Relaxed structures: CdCuO2

A uniaxial stress strained CdCuO2 along [0001]. Positive strain is tensile. Indices refer to the conventional cell of the ordered crystal (R3m). The atoms and the rest of the lattice relaxed, so that the only stress is the imposed one.

CdCuO2 (R3m), -0.5% uniaxial strain along [0001], spin-polarized, relaxed in PBE (Quantum ESPRESSO) (doubtful):
{"group": "R3m", "cell": {"a": 3.408, "c": 16.889}, "sites": [["Cd", "3a", 0, 0, 0.0028], ["Cu", "3a", 0, 0, 0.4976], ["O", "3a", 0, 0, 0.1354], ["O", "3a", 0, 0, 0.6142]]}

CdCuO2 (R3m), +0.5% uniaxial strain along [0001], spin-polarized, relaxed in PBE (Quantum ESPRESSO) (doubtful):
{"group": "R3m", "cell": {"a": 3.391, "c": 17.059}, "sites": [["Cd", "3a", 0, 0, 0.9967], ["Cu", "3a", 0, 0, 0.5018], ["O", "3a", 0, 0, 0.3862], ["O", "3a", 0, 0, 0.8653]]}

CdCuO2 (R3m), +1% uniaxial strain along [0001], spin-polarized, relaxed in PBE (Quantum ESPRESSO) (doubtful):
{"group": "R3m", "cell": {"a": 3.387, "c": 17.144}, "sites": [["Cd", "3a", 0, 0, 0.9966], ["Cu", "3a", 0, 0, 0.5015], ["O", "3a", 0, 0, 0.3862], ["O", "3a", 0, 0, 0.8656]]}

CdCuO2 (R3m), +1% uniaxial strain along [0001], other dimensions held, spin-polarized, relaxed in PBE (Quantum ESPRESSO) (doubtful):
{"group": "R3m", "cell": {"a": 3.4, "c": 17.144}, "sites": [["Cd", "3a", 0, 0, 0.0031], ["Cu", "3a", 0, 0, 0.4985], ["O", "3a", 0, 0, 0.1345], ["O", "3a", 0, 0, 0.6139]]}
